Relaxed structures: Sn2Se3

Films of Sn2Se3 with (10-11) faces were cut to different thicknesses. Each has the bulk's composition, and bare surfaces. The in-plane lattice was held at the bulk's, and all atoms relaxed.

Sn2Se3 (R-3c), relaxed in PBEsol (VASP):
{"group": "R-3c", "cell": {"a": 6.978, "c": 19.488}, "sites": [["Se", "18e", 0, 0.3142, 0.25], ["Sn", "12c", 0, 0, 0.1555]]}

Sn2Se3 (R-3c), relaxed in vdW-DF2 (VASP):
{"group": "R-3c", "cell": {"a": 7.427, "c": 20.177}, "sites": [["Se", "18e", 0, 0.3078, 0.75], ["Sn", "12c", 0, 0, 0.1496]]}

The (10-11) surface of Sn2Se3 (R-3c), 5.8 Å film, relaxed in PBEsol (VASP):
10
Lattice="6.978 0 0 -3.489 6.8012 0 0 0 18.0314" pbc="T T F"
Se 2.913 1.728 6.883
Sn 0.296 2.43 7.135
Se -2.125 4.822 7.343
Sn -0.373 6.518 8.384
Se 5.924 0.701 8.944
Se 1.054 4.311 9.088
Sn 3.862 5.295 9.648
Se 2.125 0.189 10.688
Sn -0.296 2.582 10.897
Se 4.065 3.284 11.149

The (10-11) surface of Sn2Se3 (R-3c), 8.7 Å film, relaxed in PBEsol (VASP):
15
Lattice="6.978 0 0 -3.489 6.8012 0 0 0 20.9174" pbc="T T F"
Se 2.601 1.674 6.628
Sn 0.208 2.735 7.171
Se -2.144 4.666 7.618
Sn -0.261 6.512 8.133
Se 5.87 0.993 8.832
Se 0.952 4.236 9.392
Sn 3.48 5.329 9.802
Se 2.119 0.358 10.459
Sn -0.009 2.187 11.115
Se 4.441 3.281 11.525
Se 2.381 6.524 12.085
Sn 3.228 1.005 12.784
Se 1.345 2.851 13.299
Sn 3.697 4.782 13.747
Se -0.888 5.843 14.29

The (10-11) surface of Sn2Se3 (R-3c), 8.7 Å film, relaxed in vdW-DF2 (VASP):
15
Lattice="7.4282 0 0 -3.7141 7.0584 0 0 0 20.9174" pbc="T T F"
Se 3.01 1.478 6.457
Sn 0.422 2.526 6.794
Se -2.404 4.721 7.461
Sn -0.498 6.498 8.086
Se 6.309 0.946 8.533
Se 1.024 4.394 9.054
Sn 3.536 5.596 9.674
Se 2.248 0.371 10.459
Sn -0.178 2.206 11.243
Se 4.738 3.407 11.863
Se 2.595 6.856 12.384
Sn 3.216 1.303 12.831
Se 1.31 3.08 13.457
Sn 4.136 5.275 14.123
Se -0.704 6.323 14.46
